Relaxed structures: Ag2HgSnS3Te

One point defect at a time was put into Ag2HgSnS3Te: Sn vacancy; Te vacancy. The perfect cell has 32 atoms. Its lattice was held, and the atoms relaxed.

A neutral Sn vacancy in Ag2HgSnS3Te (Cm), 32-atom cell, relaxed in HSE06:
31
Lattice="8.5008 0 0.0088 -4.179 8.2536 6.1316 -4.179 -8.2536 6.1316" pbc="T T T"
Hg 3.046 0 1.612
S -0.116 0 2.065
Te -2.176 0 3.2
Sn 2.19 -4.128 3.391
Sn 2.19 4.128 3.391
S 2.151 -2.131 4.64
S 2.151 2.131 4.64
S -2.279 -6.304 4.712
S -2.052 -1.872 4.692
S -2.052 1.872 4.692
S -2.279 6.304 4.712
S 2.045 -6.145 4.789
S 2.045 6.145 4.789
Ag -0.161 -5.909 6.079
Ag 4.221 -1.823 6.051
Ag 4.221 1.823 6.051
Ag -0.161 5.909 6.079
Ag 0.18 -2.36 6.169
Ag 0.18 2.36 6.169
Ag 4.118 -6.544 6.3
Ag 4.118 6.544 6.3
Te -4.066 -4.096 7.697
Te 0.021 0 7.69
Te -4.066 4.096 7.697
S -0.071 -4.21 7.982
S -4.367 0 7.96
S -0.071 4.21 7.982
Hg 2.154 -4.022 9.237
Hg 2.154 4.022 9.237
Sn -6.322 0 9.377
Hg -2.203 0 9.361

A neutral Sn vacancy in Ag2HgSnS3Te (Cm), 32-atom cell, relaxed in PBEsol:
31
Lattice="8.4332 0 0.0179 -4.1389 8.1713 5.978 -4.1389 -8.1713 5.978" pbc="T T T"
Hg 3.158 0 1.531
S 0.055 0 2.008
Hg -2.129 -4.124 3.087
Te -2.079 0 3.084
Hg -2.129 4.124 3.087
Sn 2.172 -4.086 3.305
Sn 2.172 4.086 3.305
S 2.106 -2.052 4.543
S 2.106 2.052 4.543
S -2.262 -6.221 4.653
S -2.078 -1.894 4.655
S -2.078 1.894 4.655
S -2.262 6.221 4.653
S 2.029 -6.105 4.76
S 2.029 6.105 4.76
Ag -0.171 -5.833 5.932
Ag 4.141 -1.801 5.911
Ag 4.141 1.801 5.911
Ag -0.171 5.833 5.932
Ag 0.097 -2.362 5.958
Ag 0.097 2.362 5.958
Ag 4.098 -6.555 6.141
Ag 4.098 6.555 6.141
Te -4.046 -4.081 7.438
Te 0.017 0 7.432
Te -4.046 4.081 7.438
S -0.027 -4.15 7.738
S -4.28 0 7.692
S -0.027 4.15 7.738
Sn -6.249 0 9.125
Hg -2.155 0 9.155

A neutral Sn vacancy in Ag2HgSnS3Te (Cm), 32-atom cell, relaxed in r2SCAN:
31
Lattice="8.4949 0 0.0148 -4.1717 8.2206 6.0972 -4.1717 -8.2206 6.0972" pbc="T T T"
Hg 3.101 0 1.524
S -0.053 0 2.097
Te -2.158 0 3.186
Sn 2.191 -4.094 3.379
Sn 2.191 4.094 3.379
S 2.117 -2.078 4.62
S 2.117 2.078 4.62
S -2.295 -6.272 4.697
S -2.07 -1.878 4.718
S -2.07 1.878 4.718
S -2.295 6.272 4.697
S 2.046 -6.114 4.807
S 2.046 6.114 4.807
Ag -0.181 -5.875 6.034
Ag 4.175 -1.767 6.019
Ag 4.175 1.767 6.019
Ag -0.181 5.875 6.034
Ag 0.147 -2.429 6.131
Ag 0.147 2.429 6.131
Ag 4.117 -6.607 6.27
Ag 4.117 6.607 6.27
Te -4.039 -4.093 7.605
Te 0.034 0 7.595
Te -4.039 4.093 7.605
S -0.045 -4.225 7.945
S -4.334 0 7.913
S -0.045 4.225 7.945
Hg -6.288 -4.046 9.19
Hg -6.288 4.046 9.19
Sn -6.312 0 9.309
Hg -2.142 0 9.324

A neutral Te vacancy in Ag2HgSnS3Te (Cm), 32-atom cell, relaxed in HSE06:
31
Lattice="8.5008 0 0.0088 -4.179 8.2536 6.1316 -4.179 -8.2536 6.1316" pbc="T T T"
S -0.239 0 1.77
Sn 6.023 0 3.066
Sn 2.29 -4.07 3.235
Sn 2.29 4.07 3.235
Hg -1.993 -3.982 3.389
Hg -1.993 3.982 3.389
Hg 1.436 0 3.522
S -2.039 -6.295 4.737
S 2.257 -6.039 4.69
S 2.222 -2.116 4.719
S -1.948 -1.876 4.748
S -1.948 1.876 4.748
S 2.222 2.116 4.719
S 2.257 6.039 4.69
S -2.039 6.295 4.737
Ag 0.08 -5.676 5.926
Ag 0.08 5.676 5.926
Ag -4.092 -1.756 6.068
Ag -4.092 1.756 6.068
Ag -4.155 -6.4 6.193
Ag -4.155 6.4 6.193
Ag 0.089 -2.404 6.259
Ag 0.089 2.404 6.259
Te -4.055 -4.064 7.705
Te 0.257 0 7.719
Te -4.055 4.064 7.705
S 0.121 -4.29 8.019
S -4.173 0 7.989
S 0.121 4.29 8.019
Hg -1.996 0 9.337
Sn -6.105 0 9.435

A neutral Te vacancy in Ag2HgSnS3Te (Cm), 32-atom cell, relaxed in PBEsol:
31
Lattice="8.4332 0 0.0179 -4.1389 8.1713 5.978 -4.1389 -8.1713 5.978" pbc="T T T"
S -0.258 0 1.682
Sn 5.928 0 3.018
Sn 2.297 -4.03 3.148
Sn 2.297 4.03 3.148
Hg -1.909 -3.964 3.329
Hg -1.909 3.964 3.329
Hg 1.359 0 3.484
S 2.247 -6.012 4.631
S 2.247 6.012 4.631
S -2.051 -6.213 4.687
S 2.189 -2.075 4.677
S -1.906 -1.862 4.691
S -1.906 1.862 4.691
S 2.189 2.075 4.677
S -2.051 6.213 4.687
Ag 0.073 -5.546 5.696
Ag 0.073 5.546 5.696
Ag 4.35 -1.65 5.866
Ag 4.35 1.65 5.866
Ag -4.153 -6.319 6.065
Ag 0.099 -2.449 6.133
Ag 0.099 2.449 6.133
Ag -4.153 6.319 6.065
Te -4.01 -3.968 7.431
Te 0.251 0 7.441
Te -4.01 3.968 7.431
S -4.099 0 7.74
S 0.201 -4.293 7.799
S 0.201 4.293 7.799
Hg -1.946 0 9.133
Sn -6.057 0 9.185

A neutral Te vacancy in Ag2HgSnS3Te (Cm), 32-atom cell, relaxed in r2SCAN:
31
Lattice="8.4949 0 0.0148 -4.1717 8.2206 6.0972 -4.1717 -8.2206 6.0972" pbc="T T T"
S -0.279 0 1.737
Sn 5.979 0 3.05
Sn 2.306 -4.051 3.213
Sn 2.306 4.051 3.213
Hg -1.892 -3.968 3.402
Hg -1.892 3.968 3.402
Hg 1.38 0 3.51
S -2.054 -6.27 4.748
S 2.245 -6.019 4.687
S 2.2 -2.102 4.725
S -1.932 -1.847 4.748
S -1.932 1.847 4.748
S 2.2 2.102 4.725
S 2.245 6.019 4.687
S -2.054 6.27 4.748
Ag 0.063 -5.593 5.871
Ag 0.063 5.593 5.871
Ag 4.377 -1.652 5.989
Ag 4.377 1.652 5.989
Ag -4.191 -6.371 6.155
Ag 0.085 -2.47 6.249
Ag 0.085 2.47 6.249
Ag -4.191 6.371 6.155
Te -4.02 -4.009 7.612
Te 0.278 0 7.63
Te -4.02 4.009 7.612
S -4.149 0 7.942
S 0.172 -4.31 8
S 0.172 4.31 8
Hg -1.948 0 9.284
Sn -6.094 0 9.383
